Relaxed structures: SrTiO3

Biaxial strain was applied to SrTiO3 in the (001) plane. Positive strain is tensile. The atoms and the rest of the lattice relaxed, so that the only stress is the imposed one.

SrTiO3 (Pm-3m), +0.8% biaxial strain in the (001) plane, relaxed in PBE (VASP):
{"group": "P4/mmm", "cell": {"a": 3.973, "c": 3.922}, "sites": [["O", "1c", 0.5, 0.5, 0], ["O", "2e", 0, 0.5, 0.5], ["Sr", "1a", 0, 0, 0], ["Ti", "1d", 0.5, 0.5, 0.5]]}

SrTiO3 (Pm-3m), +1.6% biaxial strain in the (001) plane, relaxed in PBE (VASP):
{"group": "P4/mmm", "cell": {"a": 4.004, "c": 3.904}, "sites": [["O", "1c", 0.5, 0.5, 0], ["O", "2e", 0, 0.5, 0.5], ["Sr", "1a", 0, 0, 0], ["Ti", "1d", 0.5, 0.5, 0.5]]}

SrTiO3 (Pm-3m), +2.4% biaxial strain in the (001) plane, relaxed in PBE (VASP):
{"group": "P4/mmm", "cell": {"a": 4.036, "c": 3.887}, "sites": [["O", "1c", 0.5, 0.5, 0], ["O", "2e", 0, 0.5, 0.5], ["Sr", "1a", 0, 0, 0], ["Ti", "1d", 0.5, 0.5, 0.5]]}

SrTiO3 (Pm-3m), +2.4% biaxial strain in the (001) plane, other dimensions held, relaxed in PBE (VASP):
{"group": "P4/mmm", "cell": {"a": 4.036, "c": 3.941}, "sites": [["O", "1c", 0.5, 0.5, 0], ["O", "2e", 0, 0.5, 0.5], ["Sr", "1a", 0, 0, 0], ["Ti", "1d", 0.5, 0.5, 0.5]]}
